Relaxed structures: InGaAl2N4

One point defect at a time was put into InGaAl2N4: Ga vacancy; Al-on-Ga antisite; O interstitial. The perfect cell has 32 atoms. Its lattice was held, and the atoms relaxed.

InGaAl2N4 (Pm), relaxed in PBE (VASP):
{"group": "Pm", "cell": {"a": 5.304, "b": 3.247, "c": 5.661, "beta": 90.11}, "sites": [["Al", "1a", 0.0015, 0, 0.0052], ["Al", "1b", 0.0048, 0.5, 0.4944], ["Ga", "1b", 0.5008, 0.5, 0.1669], ["In", "1a", 0.5046, 0, 0.6688], ["N", "1a", 0.3622, 0, 0.0205], ["N", "1a", 0.9152, 0, 0.6683], ["N", "1b", 0.3573, 0.5, 0.4768], ["N", "1b", 0.8809, 0.5, 0.1657]]}

A neutral Ga vacancy in InGaAl2N4 (Pm), 32-atom cell, spin-polarized, relaxed in PBE (VASP):
31
Lattice="-5.2983 0 5.6557 5.3096 0 5.6663 -5.3039 6.4937 -0.0053" pbc="T T T"
In -2.611 3.219 1.794
N -5.746 6.486 1.877
Al -5.275 4.852 2.849
N -3.382 1.623 2.934
Al -0.002 1.623 2.898
N -3.402 4.818 2.934
N -5.647 1.623 4.715
Ga -2.667 1.623 4.715
N -0.668 1.623 4.726
Ga -7.938 4.89 4.679
N -5.943 4.86 4.702
Ga -2.634 4.85 4.685
N -0.639 4.881 4.707
N -3.344 0.002 5.582
Al -0.042 0.006 5.614
N -3.344 3.245 5.582
Al -0.042 3.241 5.614
Al -5.261 3.274 5.644
N 1.83 3.403 5.563
N -3.474 6.338 5.557
Al -10.565 6.466 5.639
N -0.458 0.008 7.532
In 2.698 0.028 7.46
N -0.458 3.239 7.532
N -5.741 3.254 7.538
In -2.626 0.019 7.618
In -2.626 3.228 7.618
Al 0.051 1.623 8.487
Al -5.27 4.889 8.51
N -3.397 4.922 8.595
N -3.452 1.623 8.668

A neutral Al-on-Ga antisite in InGaAl2N4 (Pm), 32-atom cell, relaxed in PBE (VASP):
32
Lattice="-5.2983 0 5.6557 5.3096 0 5.6663 -5.3039 6.4937 -0.0053" pbc="T T T"
N -0.444 0.004 1.88
In -2.627 3.239 1.867
Al 0.043 1.623 2.868
Al -5.275 4.871 2.855
N -3.416 1.623 2.965
N -3.403 4.865 2.955
Ga -2.642 1.623 4.715
N -0.627 1.623 4.722
Al 2.652 1.623 4.715
Ga -7.948 4.865 4.71
N -5.927 4.873 4.718
Ga -2.644 4.876 4.715
N -0.623 4.867 4.723
N 1.949 0.044 5.523
N -3.384 3.248 5.545
N 1.949 3.202 5.523
N -8.688 6.493 5.539
Al 0.027 0.004 5.629
Al -5.302 3.241 5.624
Al 0.027 3.243 5.629
In -2.622 0.005 7.538
In 2.683 0.008 7.533
N -5.743 3.243 7.536
In -2.622 3.241 7.538
N -0.44 3.248 7.535
N -5.744 6.493 7.53
Al 0.022 1.623 8.53
Al -5.269 4.87 8.516
N -3.397 4.875 8.616
N -3.379 1.623 8.663
N -0.683 1.623 10.383
Al 0.008 0.006 11.29

A neutral O interstitial in InGaAl2N4 (Pm), 32-atom cell, relaxed in PBE (VASP):
33
Lattice="-5.2983 0 5.6557 5.3096 0 5.6663 -5.3039 6.4937 -0.0053" pbc="T T T"
In -2.536 3.232 1.79
N -5.743 6.491 1.795
Al -5.126 4.826 2.464
Al 0.072 1.591 2.822
N -3.309 4.897 2.821
N -3.378 1.664 2.914
O -5.778 4.242 4.004
Ga -2.651 4.886 4.633
N -0.621 1.606 4.651
Ga 2.689 1.642 4.665
Ga -2.642 1.662 4.671
N -0.622 4.879 4.661
Ga -8.076 4.927 4.766
N -6.142 4.995 5.267
N 1.947 0.017 5.502
N -3.432 0.087 5.527
Al 0.012 3.222 5.502
N 1.914 3.235 5.498
N -3.367 3.291 5.509
Al -5.278 3.238 5.622
Al 0.064 0.123 5.698
N -0.413 3.185 7.343
In 2.694 0.011 7.517
In -2.54 0.061 7.463
N -5.683 3.202 7.547
In -2.584 3.286 7.507
N -0.386 0.054 7.568
Al 0.062 1.679 8.505
Al -5.246 4.875 8.479
N -3.361 1.637 8.571
N -3.368 4.893 8.619
N -0.622 1.62 10.361
Al -0.011 0.031 11.225
